Crystal record: SrAg2Al (R-3m)

SrAg2Al was modelled from SrPt2Al (R-3m) by replacing Pt by Ag.

r2SCAN: meta-GGA DFT (our DFT code), gave the structure
PBEsol: plane-wave DFT (our DFT code), relaxed for itself

Computing times, on virtual CPUs of a shared AMD EPYC server
Method | k-points | One run
r2SCAN (our DFT code) | 11×11×11 | 60 s on 1 CPU
PBEsol (our DFT code) | 11×11×11 | 36 s on 1 CPU
MS-PBEl (VASP) | 11×11×11 | not given
r2SCAN+SOC (our DFT code) | 11×11×11 | 53 s on 2 CPUs
HSE06 (our DFT code) | 9×9×9 | 33 s on 8 CPUs
HSE12s (our DFT code) | 9×9×9 | 35 s on 8 CPUs
One run is the wall time to compute the 4-atom cell from scratch, at fixed geometry with those k-points, plus any analysis of its bands, orbitals and charges, which differs between methods.

The plasma energy is the unscreened one, from the bands' slopes on the Fermi surface, which was sampled on a fine grid of its own, and not on the k-mesh. It is not the plasmon's energy, which is shifted by transitions between bands. Among metals that have been measured, Drude fits to optical data mostly come within 10% of such values for simple and noble metals. They are up to about 40% lower for transition metals and their compounds, and lower still for strongly correlated ones. The mean over directions is a root mean square, and can be far from the value in any one direction: here the values in the basal plane and along c differ by a factor of up to 2.3. The resistivity is only the part that phonons cause in a perfect, ordered crystal, by the Boltzmann equation with harmonic phonons and no thermal expansion. In tests, half of 74 compounds measured 1.1 to 2 times r2SCAN's value, or 1.2 to 2.1 times PBEsol's, in part from their defects. A quarter measured more, carbides often several times as much, and a few about a third less than was computed. The mean over directions is the inverse of the mean conductivity, and is near a polycrystal's value.

{"space_group": "R-3m (No. 166, hexagonal axes)", "abc_angstrom": [4.583, 4.583, 16.283], "angles": [90, 90, 120], "sites": [["Al", "3b", 0, 0, 0.5], ["Sr", "3a", 0, 0, 0], ["Ag", "6c", 0, 0, 0.1976]]}

Formation energy (eV/atom): r2SCAN gives −0.261, PBEsol gives −0.259
Volume per atom (Å³): r2SCAN gives 24.68, PBEsol gives 23.92
Resistivity from phonons at 300 K (mean over directions), in μΩ cm: r2SCAN gives 11.4, PBEsol gives 11.0
Drude plasma energy (mean over directions), in eV: r2SCAN gives 6.04, PBEsol gives 6.16

It has no band gap in r2SCAN. It has none in HSE06 or HSE12s either.

At 0 K, r2SCAN finds no imaginary vibration in a supercell of 256 atoms.